Relaxed structures: PtPd2Ge4

In PtPd2Ge4, one Pt atom in 4 was replaced by Ni or Au. All runs used one cell of 28 atoms, in which the atoms and the lattice relaxed.

Ni substituting for Pt in PtPd2Ge4 (R-3m), 1 in 4, relaxed in r2SCAN:
{"group": "R-3m", "cell": {"a": 7.862, "c": 27.097}, "sites": [["Ge", "6c", 0, 0, 0.1931], ["Ge", "6c", 0, 0, 0.3797], ["Ge", "18h", 0.0021, 0.5011, 0.8043], ["Ge", "18h", 0.0088, 0.5044, 0.6241], ["Ni", "3a", 0, 0, 0], ["Pd", "6c", 0, 0, 0.0949], ["Pd", "18h", 0.0041, 0.502, 0.9002], ["Pt", "9e", 0, 0.5, 0]]}

Ni substituting for Pt in PtPd2Ge4 (R-3m), 1 in 4, relaxed in PBEsol:
{"group": "R-3m", "cell": {"a": 7.841, "c": 26.856}, "sites": [["Ge", "6c", 0, 0, 0.1937], ["Ge", "6c", 0, 0, 0.3802], ["Ge", "18h", 0.0019, 0.5009, 0.8034], ["Ge", "18h", 0.0084, 0.5042, 0.6234], ["Ni", "3a", 0, 0, 0], ["Pd", "6c", 0, 0, 0.0951], ["Pd", "18h", 0.0047, 0.5024, 0.9001], ["Pt", "9e", 0, 0.5, 0]]}

Au substituting for Pt in PtPd2Ge4 (R-3m), 1 in 4, relaxed in r2SCAN:
{"group": "R-3m", "cell": {"a": 7.937, "c": 27.211}, "sites": [["Au", "3a", 0, 0, 0], ["Ge", "6c", 0, 0, 0.1947], ["Ge", "6c", 0, 0, 0.3784], ["Ge", "18h", 0.0006, 0.5003, 0.8049], ["Ge", "18h", 0.0105, 0.5053, 0.3806], ["Pd", "6c", 0, 0, 0.0992], ["Pd", "18h", 0, 0.5, 0.1002], ["Pt", "9e", 0, 0.5, 0]]}

Au substituting for Pt in PtPd2Ge4 (R-3m), 1 in 4, relaxed in PBEsol:
{"group": "R-3m", "cell": {"a": 7.913, "c": 26.952}, "sites": [["Au", "3a", 0, 0, 0], ["Ge", "6c", 0, 0, 0.1953], ["Ge", "6c", 0, 0, 0.3791], ["Ge", "18h", 0.0007, 0.5003, 0.8043], ["Ge", "18h", 0.0099, 0.5049, 0.3811], ["Pd", "6c", 0, 0, 0.0991], ["Pd", "18h", 0.0002, 0.5001, 0.1001], ["Pt", "9e", 0, 0.5, 0]]}
